Computed properties of FeCuMn4O8 (F-43m)

This crystal was derived from CuMn2O4 (I41/amd) by replacing 50% of the Cu by Ni in an ordered pattern, then replacing Ni by Fe.

How was it computed?
VASP relaxed the cell in PBEsol, with PBE PAW potentials (O, Mn_pv, Fe, Cu), a 520 eV cutoff, Gaussian smearing of 0.1 eV. A copy was also relaxed with the machine-learned potential CHGNet 0.3.0.

Computing times, on virtual CPUs of a shared server
Method | k-points | One run
PBEsol (VASP) | 7×7×7 | 2.2 min on 6 CPUs
MS2 (VASP) | 7×7×7 | 14 min on 8 CPUs
CHGNet 0.3.0 | n/a | under 1 s on 1 CPU
One run is the wall time to compute the 14-atom cell from scratch, at fixed geometry with those k-points, plus any analysis of its bands, orbitals and charges, which differs between methods.

A machine-learned potential finds that this structure, once disturbed, distorts and gains at least 35 meV per atom. PBEsol often misses the gap of magnetic compounds like this one. The formation energy's elemental references include antiferromagnetic fcc Mn. The density of states is a broadened average over interpolated bands, and can be 20% or more from the value at the Fermi level itself. Bulk FeCuMn4O8 was computed with parallel spins. At its relaxed geometry under PBEsol, one antiparallel start ends about 35 meV per magnetic atom lower, so the moment, gap and stability given are not the ground state's.

Where are the atoms?
{"space_group": "F-43m (No. 216)", "abc_angstrom": [8.139, 8.139, 8.139], "angles": [90, 90, 90], "sites": [["O", "16e", 0.1385, 0.1385, 0.3615], ["O", "16e", 0.1144, 0.1144, 0.8856], ["Mn", "16e", 0.1251, 0.1251, 0.1251], ["Fe", "4d", 0.25, 0.25, 0.75], ["Cu", "4b", 0, 0, 0.5]]}

What does the calculation predict?
Property | PBEsol | CHGNet 0.3.0
Formation energy (eV/atom) | −1.503 | n/a
Spin moment per atom (μB) | 0.93 | n/a
Volume per atom (Å³) | 9.63 | 11.22
Density of states within 0.4 eV of E_F (states/eV per atom) | 0.56 | n/a

It has no band gap in PBEsol, and the states at the Fermi level are mainly Mn d and Fe d.

What is known of its stability?
At 0 K, CHGNet 0.3.0 finds it unstable, with imaginary vibration at the zone centre (down to 459i cm⁻¹).